Relaxed structures from a DFT study of InAs (F-43m) with Se on 3.12% of the As sites (5.6×10²⁰ cm⁻³); periodic array of neutral dopants, at the undoped r2SCAN+rVV10 lattice

They can include metastable forms, forms that only their symmetry keeps from distorting, and reference structures, such as a clean host or a free molecule. Many lattices were held, and may come from another functional.

A doped cell (31 As, 32 In and 1 Se atoms), relaxed in r2SCAN on the undoped crystal's lattice:
64
Lattice="12.1647 0 0 0 12.1647 0 0 0 12.1647" pbc="T T T"
In 0 -0.001 0.016
In 6.086 -0.001 0.003
In 3.045 3.043 0.014
In -0.001 6.085 0.002
In 6.085 6.085 0
In 3.046 9.125 0.001
In 9.121 9.122 0
As 1.522 1.522 1.52
As 7.609 1.521 1.518
As 4.566 4.566 1.521
As 10.642 4.564 1.518
As 1.522 7.607 1.516
As 7.604 7.604 1.52
As 4.566 10.645 1.519
As 10.642 10.641 1.522
In 3.043 0.001 3.029
In 9.124 -0.001 3.039
In 0.001 3.044 3.027
In 6.091 3.045 3.032
In 3.045 6.09 3.034
In 9.123 6.085 3.039
In 0 9.123 3.038
In 6.085 9.123 3.039
As 4.572 1.508 4.554
As 10.642 1.539 4.558
As 1.507 4.571 4.555
As 7.603 4.564 4.559
As 4.566 7.602 4.558
As 10.643 7.608 4.557
As 1.538 10.641 4.558
As 7.607 10.644 4.558
In 3.11 3.109 6.018
In 12.107 12.109 6.024
In 6.099 0.001 6.08
In 9.112 3.043 6.08
In 0.001 6.102 6.08
In 6.091 6.09 6.079
In 3.045 9.112 6.079
In 9.124 9.125 6.079
Se 1.526 1.525 7.598
As 7.605 1.521 7.603
As 4.572 4.572 7.619
As 10.643 4.568 7.582
As 1.523 7.608 7.603
As 7.608 7.606 7.602
As 4.569 10.641 7.585
As 10.643 10.642 7.621
In 9.113 0.001 9.127
In 6.098 3.042 9.124
In 3.044 6.099 9.124
In 9.123 6.084 9.123
In 6.087 9.121 9.124
In 12.163 9.11 9.127
In 12.11 3.104 9.179
In 3.103 12.107 9.181
As 4.568 1.539 10.648
As 10.646 1.505 10.646
As 1.54 4.567 10.649
As 7.606 4.565 10.644
As 4.566 7.608 10.645
As 10.642 7.6 10.646
As 1.506 10.643 10.647
As 7.6 10.644 10.645
In 9.124 3.044 12.163
